Relaxed structures: Co2GaAl

Biaxial strain was applied to Co2GaAl in the (100) plane. Positive strain is tensile. The atoms and the rest of the lattice relaxed, so that the only stress is the imposed one.

Co2GaAl (P4/mmm), relaxed in PBE (VASP):
{"group": "P4/mmm", "cell": {"a": 2.869, "c": 5.718}, "sites": [["Al", "1b", 0, 0, 0.5], ["Co", "2h", 0.5, 0.5, 0.2508], ["Ga", "1a", 0, 0, 0]]}

Co2GaAl (P4/mmm), -0.8% biaxial strain in the (100) plane, relaxed in PBE (VASP):
{"group": "Pmmm", "cell": {"a": 2.846, "b": 2.9, "c": 5.672}, "sites": [["Al", "1c", 0, 0, 0.5], ["Co", "2t", 0.5, 0.5, 0.2506], ["Ga", "1a", 0, 0, 0]]}

Co2GaAl (P4/mmm), +0.8% biaxial strain in the (100) plane, relaxed in PBE (VASP):
{"group": "Pmmm", "cell": {"a": 2.845, "b": 2.892, "c": 5.763}, "sites": [["Al", "1c", 0, 0, 0.5], ["Co", "2t", 0.5, 0.5, 0.2508], ["Ga", "1a", 0, 0, 0]]}

Co2GaAl (P4/mmm), +1.6% biaxial strain in the (100) plane, relaxed in PBE (VASP):
{"group": "Pmmm", "cell": {"a": 2.825, "b": 2.915, "c": 5.809}, "sites": [["Al", "1c", 0, 0, 0.5], ["Co", "2t", 0.5, 0.5, 0.2509], ["Ga", "1a", 0, 0, 0]]}

Co2GaAl (P4/mmm), +1.6% biaxial strain in the (100) plane, other dimensions held, relaxed in PBE (VASP):
{"group": "Pmmm", "cell": {"a": 2.869, "b": 2.915, "c": 5.809}, "sites": [["Al", "1c", 0, 0, 0.5], ["Co", "2t", 0.5, 0.5, 0.2507], ["Ga", "1a", 0, 0, 0]]}
